Crystal record: IrPb2 (C2/m)

IrPb2 was derived from IrGe2 (C2/m) by replacing Ge by Pb.

How was it computed?
Structure relaxed by r2SCAN in the program VASP. Relaxed separately: PBEsol (VASP) and the machine-learned potential MACE-MPA-0.

Computing times, on virtual CPUs of a shared AMD EPYC server
Method | k-points | One run
r2SCAN (VASP) | 11×11×5 | not given
r2SCAN (GPAW) | 11×11×5 | 17 min on 8 CPUs
PBEsol (VASP) | 11×11×5 | not given
revTPSS (VASP) | 11×11×5 | not given
TM (VASP) | 11×11×5 | not given
MACE-MPA-0 | n/a | under 1 s on 1 CPU
One run is the wall time to compute the 6-atom cell from scratch, at fixed geometry with those k-points, plus any analysis of its bands, orbitals and charges, which differs between methods.

A machine-learned potential finds that this structure, once disturbed, distorts and gains at least 9 meV per atom. The density of states is a broadened average over interpolated bands, and can be 20% or more from the value at the Fermi level itself.

Where are the atoms?
data_IrPb2
_symmetry_space_group_name_H-M 'C2/m'
_symmetry_Int_Tables_number 12
_cell_length_a 10.131
_cell_length_b 4.018
_cell_length_c 8.1
_cell_angle_alpha 90
_cell_angle_beta 121.4
_cell_angle_gamma 90
loop_
_atom_site_label
_atom_site_fract_x
_atom_site_fract_y
_atom_site_fract_z
Pb1 0.1694 0 0.5713
Pb2 0.409 0 0.1167
Ir1 0.1397 0 0.1855

What does the calculation predict?
Formation energy (eV/atom): r2SCAN gives 0.108, PBEsol gives 0.172, MACE-MPA-0 gives 0.157
Volume per atom (Å³): r2SCAN gives 23.45, PBEsol gives 22.84, MACE-MPA-0 gives 23.77
Bulk modulus (GPa): MACE-MPA-0 gives 74
Density of states at E_F (states/eV per atom): r2SCAN gives 0.50, PBEsol gives 0.54

It has no band gap in r2SCAN.

What is known of its stability?
At 0 K, MACE-MPA-0 finds no imaginary vibration in a supercell of 48 atoms. In r2SCAN it is unstable against its elements.